Relaxed structures: CaCuO2

One point defect at a time was put into CaCuO2: Cu vacancy; Ca-on-Cu antisite; Ca vacancy. The perfect cell has 32 atoms. Its lattice was held, and the atoms relaxed.

A neutral Cu vacancy in CaCuO2 (P4/mmm), 32-atom cell, relaxed in PBEsol:
{"group": "I4/mmm", "cell": {"a": 7.634, "c": 12.599}, "sites": [["Ca", "16m", 0.2401, 0.2401, 0.1219], ["Cu", "2b", 0, 0, 0.5], ["Cu", "4c", 0, 0.5, 0], ["Cu", "4d", 0, 0.5, 0.25], ["Cu", "4e", 0, 0, 0.2602], ["O", "8i", 0, 0.264, 0], ["O", "8j", 0, 0.2514, 0.5], ["O", "16n", 0, 0.2494, 0.2513]]}

A neutral Ca-on-Cu antisite in CaCuO2 (P4/mmm), 32-atom cell, relaxed in PBEsol:
{"group": "I4mm", "cell": {"a": 7.634, "c": 12.599}, "sites": [["Ca", "2a", 0, 0, 0.9528], ["Ca", "8c", 0.2364, 0.2364, 0.3752], ["Ca", "8c", 0.2479, 0.2479, 0.1262], ["Cu", "2a", 0, 0, 0.2497], ["Cu", "2a", 0, 0, 0.5104], ["Cu", "2a", 0, 0, 0.7373], ["Cu", "4b", 0, 0.5, 0.0061], ["Cu", "4b", 0, 0.5, 0.2519], ["O", "8d", 0, 0.2484, 0.503], ["O", "8d", 0, 0.2489, 0.7574], ["O", "8d", 0, 0.2495, 0.2522], ["O", "8d", 0, 0.2633, 0.0067]]}
